Crystal record: Ag2Al2SSe3 (P3m1)

This crystal was modelled from In2Ga2SSe3 (P3m1; itself made from InSe by substitution) by replacing In by Tl, then replacing Ga by Al, then replacing Tl by Ag.

Method
PBE+D3(BJ): plane-wave DFT (GPAW), gave the structure
PET-OMAD-S+D3(BJ): machine-learned potential, relaxed for itself

Computing times, on virtual CPUs of a shared server
Method | k-points | One run
PBE+D3(BJ) (GPAW) | 9×9×2 | 2.2 min on 2 CPUs
SCAN (VASP) | 9×9×2 | not given
HSE06 (VASP) | 5×5×1 | not given
PET-OMAD-S+D3(BJ) | n/a | under 1 s on 1 CPU
One run is the wall time to compute the 8-atom cell from scratch, at fixed geometry with those k-points, plus any analysis of its bands, orbitals and charges, which differs between methods.

An atom moved by 1.1 Å as the cell relaxed, so its bonds may not be those that it was built with. The cell's proportions changed by 22% as it relaxed. A machine-learned potential finds that this structure, once disturbed, distorts and gains at least 79 meV per atom. The formation energy's elemental references include the S8 molecule.

Structure
data_Ag2Al2SSe3
_symmetry_space_group_name_H-M 'P3m1'
_symmetry_Int_Tables_number 156
_cell_length_a 4.005
_cell_length_b 4.005
_cell_length_c 13.656
_cell_angle_alpha 90
_cell_angle_beta 90
_cell_angle_gamma 120
loop_
_atom_site_label
_atom_site_fract_x
_atom_site_fract_y
_atom_site_fract_z
S1 0.3333 0.6667 0.9186
Al1 0 0 0.5831
Al2 0.3333 0.6667 0.0772
Se1 0 0 0.415
Se2 0.3333 0.6667 0.6588
Se3 0 0 0.153
Ag1 0.3333 0.6667 0.3337
Ag2 0 0 0.8607

Stability
At 0 K, PET-OMAD-S+D3(BJ) finds it unstable, with imaginary vibration at the zone centre (down to 41i cm⁻¹).

Properties
Method | Formation energy (eV/atom) | Volume per atom (Å³)
PBE+D3(BJ) | −0.381 | 23.72
PET-OMAD-S+D3(BJ) | −0.338 | 22.30

It has no band gap in PBE+D3(BJ).